Relaxed structures: GeSi3O8

One point defect at a time was put into GeSi3O8: Si vacancy (site 1 of 2); Si vacancy (site 2 of 2); Si-on-Ge antisite. The perfect cell has 48 atoms. Its lattice was held, and the atoms relaxed.

A neutral Si vacancy (site 2 of 2) in GeSi3O8 (P2/m), 48-atom cell, spin-polarized, relaxed in PBEsol (VASP):
{"group": "C2/m", "cell": {"a": 8.495, "b": 10.936, "c": 9.501, "beta": 116.29}, "sites": [["Ge", "4e", 0.25, 0.25, 0], ["Ge", "4i", 0.2466, 0, 0.998], ["O", "4i", 0.0113, 0, 0.8368], ["O", "4i", 0.0195, 0.5, 0.8433], ["O", "4i", 0.2264, 0.5, 0.6493], ["O", "4i", 0.2353, 0, 0.6546], ["O", "8j", 0.0117, 0.2522, 0.8407], ["O", "8j", 0.0485, 0.3759, 0.405], ["O", "8j", 0.0556, 0.138, 0.3997], ["O", "8j", 0.1965, 0.1254, 0.1025], ["O", "8j", 0.2005, 0.3751, 0.1044], ["O", "8j", 0.2243, 0.2481, 0.6511], ["Si", "2d", 0, 0.5, 0.5], ["Si", "4h", 0, 0.2446, 0.5], ["Si", "8j", 0.128, 0.3777, 0.2582], ["Si", "8j", 0.1285, 0.1255, 0.2584]]}

A neutral Si-on-Ge antisite in GeSi3O8 (P2/m), 48-atom cell, relaxed in PBEsol (VASP):
{"group": "C2/m", "cell": {"a": 8.495, "b": 10.936, "c": 9.501, "beta": 116.29}, "sites": [["Ge", "2b", 0, 0.5, 0], ["Ge", "4g", 0, 0.2478, 0], ["O", "4i", 0.0209, 0.5, 0.3492], ["O", "4i", 0.0239, 0, 0.3522], ["O", "4i", 0.2316, 0, 0.157], ["O", "4i", 0.2377, 0.5, 0.1627], ["O", "8j", 0.0232, 0.2494, 0.3496], ["O", "8j", 0.0489, 0.1186, 0.8999], ["O", "8j", 0.0514, 0.3743, 0.8974], ["O", "8j", 0.2004, 0.3751, 0.5952], ["O", "8j", 0.2015, 0.1251, 0.5956], ["O", "8j", 0.2385, 0.2507, 0.1606], ["Si", "2a", 0, 0, 0], ["Si", "4f", 0.25, 0.25, 0.5], ["Si", "4i", 0.2491, 0.5, 0.4991], ["Si", "8j", 0.1207, 0.1243, 0.7442], ["Si", "8j", 0.1239, 0.3753, 0.7454]]}
